Ti2Ta3Nb2C7 (I4mm)

Ti2Ta3Nb2C7 was derived from Hf2Ta3Nb2C7 (I4mm; itself made from TaC by substitution) by replacing Hf by Ti.

The geometry is from PBEsol (VASP, 520 eV cutoff) under symmetry constraints. Values from the machine-learned potential PET-OMAD-S follow a separate relaxation.

Computing times, on virtual CPUs of a shared server
Method | k-points | One run
PBEsol (VASP) | 9×9×9 | 3.8 min on 4 CPUs
r2SCAN (VASP) | 9×9×9 | 11 min on 8 CPUs
PET-OMAD-S | n/a | under 1 s on 1 CPU
One run is the wall time to compute the 14-atom cell from scratch, at fixed geometry with those k-points, plus any analysis of its bands, orbitals and charges, which differs between methods.

The density of states is a broadened average over interpolated bands, and can be 20% or more from the value at the Fermi level itself. The formation energy's elemental references include diamond-cubic C.

Property | PBEsol | PET-OMAD-S
Formation energy (eV/atom) | −0.768 | −0.783
Volume per atom (Å³) | 10.72 | 10.70
Bulk modulus (GPa) | n/a | 283
Density of states within 0.4 eV of E_F (states/eV per atom) | 0.30 | n/a

It has no band gap in PBEsol, and the states at the Fermi level are mainly Ti d, Ta d and Nb d.

At 0 K, PET-OMAD-S finds no imaginary vibration in a supercell of 56 atoms.

data_Ti2Ta3Nb2C7
_symmetry_space_group_name_H-M 'I4mm'
_symmetry_Int_Tables_number 107
_cell_length_a 3.118
_cell_length_b 3.118
_cell_length_c 30.875
_cell_angle_alpha 90
_cell_angle_beta 90
_cell_angle_gamma 90
loop_
_atom_site_label
_atom_site_fract_x
_atom_site_fract_y
_atom_site_fract_z
C1 0 0 0.071
C2 0 0 0.6439
C3 0 0 0.215
C4 0 0 0.7849
C5 0 0 0.3575
C6 0 0 0.9285
C7 0 0 0.4993
Nb1 0 0 0.1449
Nb2 0 0 0.8591
Ti1 0 0 0.7138
Ti2 0 0 0.4281
Ta1 0 0 0.9975
Ta2 0 0 0.5722
Ta3 0 0 0.2844